Crystal record: Cu2CoMn3O8 (P2/c)

The starting structure is that of Li2Mn3GaO8 (P2/c), with Ga replaced by Co, and Li replaced by Cu.

Method
VASP relaxed the atoms and the lattice in PBE+U, with PBE PAW potentials (O, Mn_pv, Co, Cu), a 520 eV cutoff, Gaussian smearing of 0.05 eV, U = 3.9 eV on Mn d, U = 3.32 eV on Co d and 5×4×3 k-points along the computed cell's own vectors. r2SCAN was run once at that geometry, with no U, from the same starting spins. The spins are collinear and spin–orbit coupling is left out, so no moment has an orbital part. An atom's moment is the part within a sphere round it, so the atoms' moments needn't add up to the cell's. In a test, such moments on V to Ni lay typically 0.2 to 0.4 μB from measured ordered moments. In a test, a search of spin orders like the one below ended with antiparallel spins for three in four known antiferromagnets, and with parallel ones for seven in eight ferromagnets.

Computing times, on virtual CPUs of a shared server
Method | k-points | Work | Runs | Total CPU time
PBE+U (VASP) | 5×4×3 | 1 cell of 28 atoms, relaxed | 21 | 61 h
r2SCAN (VASP) | 5×4×3 | 1 cell of 28 atoms, fixed geometry | 1 | 4 h
A total includes any relaxation, mostly from another method's geometry, and further runs for band edges, spin states, other properties or references, whose cells and meshes can differ.

In a metal, r2SCAN tends to overstate moments. The PBE+U formation energy is against the pure elements, each relaxed by the same method but with no U on Mn or Co. It includes the fitted corrections of Wang et al. (2021) that the Materials Project uses: −0.687 eV for each O, −1.668 eV for each Mn and −1.638 eV for each Co. In a test on known compounds, such values lay typically 0.05 eV per atom from measured enthalpies, and over 0.18 in one case of ten. It doesn't show whether the crystal is stable against other compounds.

Structure
The crystal is monoclinic (P2/c). Its 28-atom cell in fractional coordinates:
a, b, c = 5.959, 6.016, 10.32 Å; α, β, γ = 90°, 125.52°, 90°
O 0.7738 0.771 0.0142
O 0.7738 0.229 0.5142
O 0.2262 0.771 0.4858
O 0.2262 0.229 0.9858
O 0.2199 0.7497 0.0059
O 0.2199 0.2503 0.5059
O 0.2253 0.9829 0.2333
O 0.223 0.472 0.7369
O 0.223 0.528 0.2369
O 0.2253 0.0171 0.7333
O 0.777 0.528 0.2631
O 0.7747 0.0171 0.7667
O 0.7747 0.9829 0.2667
O 0.777 0.472 0.7631
O 0.7801 0.7497 0.4941
O 0.7801 0.2503 0.9941
Mn 0 0 0.5
Mn 0 0.5 0.5
Mn 0 0.2408 0.75
Mn 0 0.5 0
Mn 0 0 0
Mn 0 0.7592 0.25
Co 0.5 0.7526 0.25
Co 0.5 0.2474 0.75
Cu 0.3647 0.7434 0.8717
Cu 0.3647 0.2566 0.3717
Cu 0.6353 0.7434 0.6283
Cu 0.6353 0.2566 0.1283

Spin moments in μB, in the same order of atoms:
PBE+U: −0.11 −0.11 −0.11 −0.11 −0.10 −0.10 −0.10 −0.11 −0.11 −0.10 −0.11 −0.10 −0.10 −0.11 −0.10 −0.10 3.51 3.92 3.53 3.92 3.51 3.53 2.58 2.58 −0.43 −0.43 −0.43 −0.43
r2SCAN: 0.00 0.00 0.00 0.00 −0.08 −0.08 −0.07 −0.07 −0.07 −0.07 −0.07 −0.07 −0.07 −0.07 −0.08 −0.08 3.25 3.76 3.27 3.76 3.25 3.27 0.47 0.47 −0.29 −0.29 −0.29 −0.29

Results
Property | Method and value
Net spin moment of the 28-atom cell | PBE+U gives 24.00 μB, r2SCAN gives 20.00 μB
Formation energy | PBE+U gives −1.558 eV/atom
Volume | PBE+U gives 10.76 Å³ per atom

In PBE+U the state given has antiparallel spins that don't cancel, and no gap or one of under 0.1 eV. Its spins started with sizes of 5 μB on Mn, 0.6 μB on Co and 1 μB on Cu. The crystal was first relaxed from a start with parallel spins, and two other patterns of signs were then tried at that geometry. The first state is the one given. The nearest other had antiparallel spins that don't cancel, with a net moment of 0.92 μB for this cell, and lay 30 meV per atom of Co, Cu or Mn above it. An order that wasn't tried may lie lower. The relaxation kept the symmetry of the atoms and their starting spins. Any distortions of under 0.02 Å were then averaged out. r2SCAN reached another spin state than PBE+U did.